Relaxed structures: CaLaY2Te4

A uniaxial stress strained CaLaY2Te4 along [001]. Positive strain is tensile. Indices refer to the conventional cell of the ordered crystal (P2/m). On the hexagonal axes of the simpler crystal in which Ca and La aren't told apart, [001] is of the type <10-10>. The atoms and the rest of the lattice relaxed, so that the only stress is the imposed one.

CaLaY2Te4 (P2/m), relaxed in PBEsol (our DFT code):
{"group": "P2/m", "cell": {"a": 7.605, "b": 4.36, "c": 7.615, "beta": 109.16}, "sites": [["Ca", "1a", 0, 0, 0], ["La", "1f", 0, 0.5, 0.5], ["Te", "2m", 0.2616, 0, 0.7596], ["Te", "2n", 0.2579, 0.5, 0.2472], ["Y", "1e", 0.5, 0.5, 0], ["Y", "1g", 0.5, 0, 0.5]]}

CaLaY2Te4 (P2/m), relaxed in BEEF-vdW (VASP):
{"group": "P2/m", "cell": {"a": 7.757, "b": 4.453, "c": 7.773, "beta": 109.2}, "sites": [["Ca", "1a", 0, 0, 0], ["La", "1f", 0, 0.5, 0.5], ["Te", "2m", 0.2626, 0, 0.7596], ["Te", "2n", 0.2592, 0.5, 0.2481], ["Y", "1e", 0.5, 0.5, 0], ["Y", "1g", 0.5, 0, 0.5]]}

CaLaY2Te4 (P2/m), relaxed in rev-vdW-DF2 (CP2K):
{"group": "P2/m", "cell": {"a": 7.691, "b": 4.41, "c": 7.737, "beta": 109.05}, "sites": [["Ca", "1a", 0, 0, 0], ["La", "1f", 0, 0.5, 0.5], ["Te", "2m", 0.2629, 0, 0.7611], ["Te", "2n", 0.2584, 0.5, 0.2464], ["Y", "1e", 0.5, 0.5, 0], ["Y", "1g", 0.5, 0, 0.5]]}

CaLaY2Te4 (P2/m), -0.8% uniaxial strain along [001], relaxed in r2SCAN (our DFT code):
{"group": "P2/m", "cell": {"a": 7.667, "b": 4.437, "c": 7.744, "beta": 109.24}, "sites": [["Ca", "1a", 0, 0, 0], ["La", "1e", 0.5, 0.5, 0], ["Te", "2m", 0.2402, 0, 0.7378], ["Te", "2n", 0.2473, 0.5, 0.2585], ["Y", "1f", 0, 0.5, 0.5], ["Y", "1g", 0.5, 0, 0.5]]}

CaLaY2Te4 (P2/m), -0.8% uniaxial strain along [001], relaxed in PBEsol (our DFT code):
{"group": "P2/m", "cell": {"a": 7.554, "b": 4.37, "c": 7.637, "beta": 109.23}, "sites": [["Ca", "1a", 0, 0, 0], ["La", "1e", 0.5, 0.5, 0], ["Te", "2m", 0.2405, 0, 0.7384], ["Te", "2n", 0.2472, 0.5, 0.2579], ["Y", "1f", 0, 0.5, 0.5], ["Y", "1g", 0.5, 0, 0.5]]}

CaLaY2Te4 (P2/m), -0.8% uniaxial strain along [001], relaxed in BEEF-vdW (VASP):
{"group": "P2/m", "cell": {"a": 7.711, "b": 4.462, "c": 7.788, "beta": 109.26}, "sites": [["Ca", "1a", 0, 0, 0], ["La", "1e", 0.5, 0.5, 0], ["Te", "2m", 0.2405, 0, 0.7375], ["Te", "2n", 0.2481, 0.5, 0.2593], ["Y", "1f", 0, 0.5, 0.5], ["Y", "1g", 0.5, 0, 0.5]]}

CaLaY2Te4 (P2/m), -0.8% uniaxial strain along [001], relaxed in rev-vdW-DF2 (CP2K):
{"group": "P2/m", "cell": {"a": 7.675, "b": 4.42, "c": 7.726, "beta": 109.12}, "sites": [["Ca", "1a", 0, 0, 0], ["La", "1e", 0.5, 0.5, 0], ["Te", "2m", 0.239, 0, 0.7371], ["Te", "2n", 0.2464, 0.5, 0.2585], ["Y", "1f", 0, 0.5, 0.5], ["Y", "1g", 0.5, 0, 0.5]]}

CaLaY2Te4 (P2/m), +0.8% uniaxial strain along [001], relaxed in r2SCAN (our DFT code):
{"group": "P2/m", "cell": {"a": 7.686, "b": 4.418, "c": 7.79, "beta": 109.14}, "sites": [["Ca", "1a", 0, 0, 0], ["La", "1f", 0, 0.5, 0.5], ["Te", "2m", 0.2622, 0, 0.7599], ["Te", "2n", 0.2584, 0.5, 0.2473], ["Y", "1e", 0.5, 0.5, 0], ["Y", "1g", 0.5, 0, 0.5]]}

CaLaY2Te4 (P2/m), +0.8% uniaxial strain along [001], relaxed in PBEsol (our DFT code):
{"group": "P2/m", "cell": {"a": 7.574, "b": 4.349, "c": 7.676, "beta": 109.08}, "sites": [["Ca", "1a", 0, 0, 0], ["La", "1f", 0, 0.5, 0.5], ["Te", "2m", 0.2616, 0, 0.7596], ["Te", "2n", 0.2579, 0.5, 0.2472], ["Y", "1e", 0.5, 0.5, 0], ["Y", "1g", 0.5, 0, 0.5]]}

CaLaY2Te4 (P2/m), +0.8% uniaxial strain along [001], relaxed in BEEF-vdW (VASP):
{"group": "P2/m", "cell": {"a": 7.726, "b": 4.443, "c": 7.836, "beta": 109.14}, "sites": [["Ca", "1a", 0, 0, 0], ["La", "1f", 0, 0.5, 0.5], ["Te", "2m", 0.2626, 0, 0.7596], ["Te", "2n", 0.2592, 0.5, 0.2481], ["Y", "1e", 0.5, 0.5, 0], ["Y", "1g", 0.5, 0, 0.5]]}

CaLaY2Te4 (P2/m), +0.8% uniaxial strain along [001], relaxed in rev-vdW-DF2 (CP2K):
{"group": "P2/m", "cell": {"a": 7.657, "b": 4.4, "c": 7.799, "beta": 108.97}, "sites": [["Ca", "1a", 0, 0, 0], ["La", "1f", 0, 0.5, 0.5], ["Te", "2m", 0.2629, 0, 0.7611], ["Te", "2n", 0.2584, 0.5, 0.2464], ["Y", "1e", 0.5, 0.5, 0], ["Y", "1g", 0.5, 0, 0.5]]}

CaLaY2Te4 (P2/m), +1.6% uniaxial strain along [001], relaxed in r2SCAN (our DFT code):
{"group": "P2/m", "cell": {"a": 7.657, "b": 4.407, "c": 7.852, "beta": 109.08}, "sites": [["Ca", "1a", 0, 0, 0], ["La", "1f", 0, 0.5, 0.5], ["Te", "2m", 0.2622, 0, 0.76], ["Te", "2n", 0.2584, 0.5, 0.2474], ["Y", "1e", 0.5, 0.5, 0], ["Y", "1g", 0.5, 0, 0.5]]}

CaLaY2Te4 (P2/m), +1.6% uniaxial strain along [001], relaxed in PBEsol (our DFT code):
{"group": "P2/m", "cell": {"a": 7.543, "b": 4.337, "c": 7.737, "beta": 108.98}, "sites": [["Ca", "1a", 0, 0, 0], ["La", "1f", 0, 0.5, 0.5], ["Te", "2m", 0.2616, 0, 0.7596], ["Te", "2n", 0.2579, 0.5, 0.2473], ["Y", "1e", 0.5, 0.5, 0], ["Y", "1g", 0.5, 0, 0.5]]}

CaLaY2Te4 (P2/m), +1.6% uniaxial strain along [001], relaxed in BEEF-vdW (VASP):
{"group": "P2/m", "cell": {"a": 7.696, "b": 4.432, "c": 7.898, "beta": 109.07}, "sites": [["Ca", "1a", 0, 0, 0], ["La", "1f", 0, 0.5, 0.5], ["Te", "2m", 0.2626, 0, 0.7597], ["Te", "2n", 0.2592, 0.5, 0.2481], ["Y", "1e", 0.5, 0.5, 0], ["Y", "1g", 0.5, 0, 0.5]]}

CaLaY2Te4 (P2/m), +1.6% uniaxial strain along [001], relaxed in rev-vdW-DF2 (CP2K):
{"group": "P2/m", "cell": {"a": 7.624, "b": 4.389, "c": 7.861, "beta": 108.89}, "sites": [["Ca", "1a", 0, 0, 0], ["La", "1f", 0, 0.5, 0.5], ["Te", "2m", 0.2628, 0, 0.7612], ["Te", "2n", 0.2583, 0.5, 0.2464], ["Y", "1e", 0.5, 0.5, 0], ["Y", "1g", 0.5, 0, 0.5]]}

CaLaY2Te4 (P2/m), +1.6% uniaxial strain along [001], other dimensions held, relaxed in r2SCAN (our DFT code):
{"group": "P2/m", "cell": {"a": 7.727, "b": 4.428, "c": 7.852, "beta": 109.48}, "sites": [["Ca", "1a", 0, 0, 0], ["La", "1f", 0, 0.5, 0.5], ["Te", "2m", 0.2626, 0, 0.7597], ["Te", "2n", 0.2586, 0.5, 0.2475], ["Y", "1e", 0.5, 0.5, 0], ["Y", "1g", 0.5, 0, 0.5]]}

CaLaY2Te4 (P2/m), +1.6% uniaxial strain along [001], other dimensions held, relaxed in PBEsol (our DFT code):
{"group": "P2/m", "cell": {"a": 7.618, "b": 4.36, "c": 7.737, "beta": 109.45}, "sites": [["Ca", "1a", 0, 0, 0], ["La", "1f", 0, 0.5, 0.5], ["Te", "2m", 0.262, 0, 0.7593], ["Te", "2n", 0.2581, 0.5, 0.2474], ["Y", "1e", 0.5, 0.5, 0], ["Y", "1g", 0.5, 0, 0.5]]}

CaLaY2Te4 (P2/m), +1.6% uniaxial strain along [001], other dimensions held, relaxed in BEEF-vdW (VASP):
{"group": "P2/m", "cell": {"a": 7.77, "b": 4.453, "c": 7.898, "beta": 109.49}, "sites": [["Ca", "1a", 0, 0, 0], ["La", "1f", 0, 0.5, 0.5], ["Te", "2m", 0.263, 0, 0.7593], ["Te", "2n", 0.2594, 0.5, 0.2482], ["Y", "1e", 0.5, 0.5, 0], ["Y", "1g", 0.5, 0, 0.5]]}

CaLaY2Te4 (P2/m), +1.6% uniaxial strain along [001], other dimensions held, relaxed in rev-vdW-DF2 (CP2K):
{"group": "P2/m", "cell": {"a": 7.704, "b": 4.411, "c": 7.861, "beta": 109.33}, "sites": [["Ca", "1a", 0, 0, 0], ["La", "1f", 0, 0.5, 0.5], ["Te", "2m", 0.2633, 0, 0.7609], ["Te", "2n", 0.2586, 0.5, 0.2465], ["Y", "1e", 0.5, 0.5, 0], ["Y", "1g", 0.5, 0, 0.5]]}
